Crystal record: CsK3Cl4 (R-3m)

The starting structure is that of KCl (Fm-3m), with 1/4 of the K replaced by Cs in one ordered arrangement.

Method
Quantum ESPRESSO relaxed the cell in PBE, with PseudoDojo 0.4.1 norm-conserving PBE pseudopotentials, cutoffs of 60 Ry for the orbitals and 240 Ry for the density, and Gaussian smearing of 0.02 eV. A copy was also relaxed with the machine-learned potential PET-OMat-S.

Computing times, on virtual CPUs of a shared server
Method | k-points | One run
PBE (Quantum ESPRESSO) | 7×7×7 | 2.4 min on 8 CPUs
PET-OMat-S | n/a | under 1 s on 1 CPU
One run is the wall time to compute the 8-atom cell from scratch, at fixed geometry with those k-points, plus any analysis of its bands, orbitals and charges, which differs between methods.

Structure
The crystal is trigonal, R-3m (No. 166, hexagonal axes), with a = 4.609 Å, c = 45.497 Å. Its sites are Cl 6c (0, 0, 0.3817), 6c (0, 0, 0.1273); K 6c (0, 0, 0.2455), 3b (0, 0, 1/2); Cs 3a (0, 0, 0). Cs has 6 Cl at 3.45 Å; K has 6 Cl at 3.21 Å.

Properties
Property | PBE | PET-OMat-S
Band gap (eV) | 4.94 | n/a
Formation energy (eV/atom) | −1.998 | −2.097
Volume per atom (Å³) | 34.88 | 35.23
Bulk modulus (GPa) | n/a | 15
Harmonic-mean electron mass (m_e) | 0.448 | n/a
Harmonic-mean hole mass (m_e) | 1.86 | n/a
Shear modulus (GPa) | n/a | 8
Debye temperature from elasticity (K) | n/a | 190
Highest TO phonon at Γ (cm⁻¹) | n/a | 176

In PBE the gap is direct; the valence edge is mainly Cl p.

Stability
At 0 K, PBE in the program VASP finds no imaginary vibration at the zone centre.